Li3Mn14Ag (Cm)

The starting structure is that of Li2Ga7 (Cm), with Ga replaced by Mn, and the Li on one of its sites replaced by Ag.

Method
VASP relaxed the atoms and the lattice in PBE, with PBE PAW potentials (Li_sv, Mn_pv, Ag), a 520 eV cutoff, Gaussian smearing of 0.1 eV and 4×4×6 k-points along the computed cell's own vectors. The spins are collinear and spin–orbit coupling is left out, so no moment has an orbital part. An atom's moment is the part within a sphere round it, so the atoms' moments needn't add up to the cell's. In a test, such moments on V to Ni lay typically 0.2 to 0.4 μB from measured ordered moments. In a test, a search of spin orders like the one below ended with antiparallel spins for three in four known antiferromagnets, and with parallel ones for seven in eight ferromagnets.

Computing times, on virtual CPUs of a shared server
Method | k-points | Work | Runs | Total CPU time
PBE (VASP) | 4×4×6 | 1 cell of 18 atoms, relaxed | 15 | 63 h
A total includes any relaxation, mostly from another method's geometry, and further runs for band edges, spin states, other properties or references, whose cells and meshes can differ.

The atoms moved far, or the cell changed much in shape, as it relaxed. So its bonds may not be those of the starting structure. The PBE formation energy is against the pure elements, each relaxed by the same method, and has no fitted corrections. In a test on known compounds, such values lay typically 0.05 eV per atom from measured enthalpies, and over 0.18 in one case of ten.

Structure
The crystal is monoclinic, Cm (No. 8), with a = 11.651 Å, b = 8.692 Å, c = 4.569 Å, β = 98.3°. These and the sites are of the conventional cell, and the computed one has 18 atoms.

Element | Site | Position | Spin moment in PBE (μB)
Li | 2a | 0.0644, 0, 0.2208 | 0.00
Li | 4b | 0.2312, 0.2404, 0.1105 | −0.01
Mn | 4b | 0.4783, 0.2315, 0.2042 | 2.81
Mn | 2a | 0.5970, 0, 0.0268 | 2.69
Mn | 4b | 0.0496, 0.2294, 0.7383 | −1.73
Mn | 2a | 0.2859, 0, 0.3895 | −1.79
Mn | 4b | 0.3503, 0.2139, 0.6594 | 1.98
Mn | 2a | 0.3793, 0, 0.9693 | −0.94
Mn | 4b | 0.1908, 0.3770, 0.5746 | −0.97
Mn | 2a | 0.4918, 0, 0.5095 | −2.12
Mn | 2a | 0.1719, 0, 0.7724 | 2.63
Mn | 2a | 0.9304, 0, 0.6568 | 3.20
Ag | 2a | 0.8271, 0, 0.1171 | 0.05

Results
Property | Method and value
Net spin moment of the 18-atom cell | PBE gives 8.05 μB
Formation energy | PBE gives 0.346 eV/atom
Volume | PBE gives 12.72 Å³ per atom

In PBE the state given has antiparallel spins that don't cancel, and no gap or one of under 0.1 eV. Its spins started with sizes of 4 μB on Mn. The crystal was first relaxed from a start with parallel spins, and two other patterns of signs were then tried at that geometry. The first state is the one given. The nearest other had antiparallel spins that don't cancel, with a net moment of 1.59 μB for this cell, and lay 16 meV per atom of Mn above it. An order that wasn't tried may lie lower. The relaxation kept the symmetry of the atoms and their starting spins. Any distortions of under 0.02 Å were then averaged out.

As the formation energy is positive, the crystal is unstable against its elements in this method.